Computed properties of In2Al10P4Bi3As5 (P1)

This crystal was built from InAl5P2Sb4 (Cm; itself made from AlSb by substitution) by replacing Sb by Bi, then replacing 62.5% of the Bi by As in an ordered pattern.

Method
VASP relaxed the cell in PBEsol, with PBE PAW potentials (Al, P, As, In_d, Bi_d), a 450 eV cutoff, Gaussian smearing of 0.02 eV. That geometry also served for the hybrid HSE06 (VASP).

Computing times, on virtual CPUs of a shared Intel Xeon server
Method | k-points | One run
PBEsol (VASP) | 3×2×3 | 5.7 min on 2 CPUs
LMBJ (VASP) | 3×2×3 | 9.3 min on 2 CPUs
r2SCAN (VASP) | 3×2×3 | 7.2 min on 2 CPUs
M06-2X (VASP) | 2×1×2 | 7.2 min on 4 CPUs
HSE06 (VASP) | 2×1×2 | 5 min on 4 CPUs
One run is the wall time to compute the 24-atom cell from scratch, at fixed geometry with those k-points, plus any analysis of its bands, orbitals and charges, which differs between methods.

Spin-orbit coupling is left out of the properties listed below, though the crystal holds Bi. The formation energy's elemental references include orthorhombic P.

Structure
The crystal is triclinic, P1 (No. 1), with a = 8.256 Å, b = 9.208 Å, c = 9.225 Å, α = 72.4°, β = 63.4°, γ = 77.0°. Its sites are Al (0.967, 0.014, 0.027), (0.513, 0.020, 0.999), (0.575, 0.314, 0.191), (0.089, 0.321, 0.164), (0.344, 0.337, 0.675), (0.827, 0.329, 0.649), (0.264, 0.986, 0.479), (0.750, 0.995, 0.502), (0.933, 0.686, 0.823), (0.411, 0.678, 0.809); P (0.356, 0.165, 0.208), (0.845, 0.167, 0.226), (0.017, 0.842, 0.546), (0.523, 0.841, 0.533); In (0.157, 0.652, 0.358), (0.669, 0.669, 0.326); Bi (0.270, 0.847, 0.038), (0.109, 0.161, 0.704), (0.688, 0.502, 0.877); As (0.774, 0.848, 0.030), (0.441, 0.481, 0.389), (0.940, 0.482, 0.366), (0.605, 0.162, 0.707), (0.186, 0.502, 0.876).

Stability
Its PBEsol energy of mixing from InAl5P2Bi4 and InAl5P2As4 in the Cm structure is +12 meV/atom.

Properties
Property | Method and value
Band gap (eV) | PBEsol gives 0.74, HSE06 gives 1.48
Formation energy (eV/atom) | PBEsol gives −0.252
Volume per atom (Å³) | PBEsol gives 24.77
Harmonic-mean electron mass (m_e) | PBEsol gives 0.091

In PBEsol the gap is direct in this ordered cell; the valence edge is mainly Bi p and As p; the conduction edge is mainly Al s and P s. M06-2X typically makes a semiconductor's gap 2.3 eV too wide. The hybrid M06-2X in the program VASP disagrees on the band gap, giving 3.21 eV.